Crystal record: Hf4CO (Pmmm)

Hf4CO was built from Hf4CN (I41md) by replacing N by O, then rearranging the C and O atoms into a pattern of space group Pmmm.

How was it computed?
r2SCAN: meta-GGA DFT (our DFT code), gave the structure
HSE06: hybrid DFT (our DFT code), at the r2SCAN geometry
PBEsol: plane-wave DFT (our DFT code), relaxed for itself

Computing times, on virtual CPUs of a shared AMD EPYC server
Method | k-points | One run
r2SCAN (our DFT code) | 5×4×4 | 3.6 min on 4 CPUs
r2SCAN (VASP) | 5×4×4 | not given
PBEsol (our DFT code) | 5×4×4 | 2.2 min on 2 CPUs
MS-B86bl (VASP) | 5×4×4 | not given
r2SCAN (our DFT code, second run) | 5×4×4 | 2.4 min on 4 CPUs
HSE06 (our DFT code) | 5×4×4 | 6.3 min on 16 CPUs
One run is the wall time to compute the 24-atom cell from scratch, at fixed geometry with those k-points, plus any analysis of its bands, orbitals and charges, which differs between methods.

The formation energy's elemental references include diamond-cubic C. HSE06 tends to make a metal's bands too wide and its moments too large, so a GGA is often nearer to measurement. The density of states is a broadened average over interpolated bands, and can be 20% or more from the value at the Fermi level itself.

Where are the atoms?
data_Hf4CO
_symmetry_space_group_name_H-M 'Pmmm'
_symmetry_Int_Tables_number 47
_cell_length_a 6.572
_cell_length_b 7.588
_cell_length_c 7.595
_cell_angle_alpha 90
_cell_angle_beta 90
_cell_angle_gamma 90
loop_
_atom_site_label
_atom_site_fract_x
_atom_site_fract_y
_atom_site_fract_z
C1 0.5 0 0
C2 0 0.5 0.5
C3 0.2444 0 0.5
O1 0.2523 0.5 0
O2 0 0 0
O3 0.5 0.5 0.5
Hf1 0.2536 0.2075 0
Hf2 0.251 0.2957 0.5
Hf3 0.5 0 0.297
Hf4 0 0.5 0.2099
Hf5 0.5 0.5 0.2063
Hf6 0 0 0.2947

What does the calculation predict?
Property | Method and value
Formation energy (eV/atom) | r2SCAN gives −1.298, PBEsol gives −1.237
Volume per atom (Å³) | r2SCAN gives 15.78, PBEsol gives 15.48
Density of states within 0.4 eV of E_F (states/eV per atom) | r2SCAN gives 0.41, HSE06 gives 0.33, PBEsol gives 0.45

It has no band gap in r2SCAN, and the states at the Fermi level are mainly Hf d. It has none in HSE06 either.

What is known of its stability?
At 0 K, the machine-learned potential MACE-MPA-0 finds a vibration that is very soft or unstable. In r2SCAN another ordering, of space group I41md, lies 11 meV/atom lower.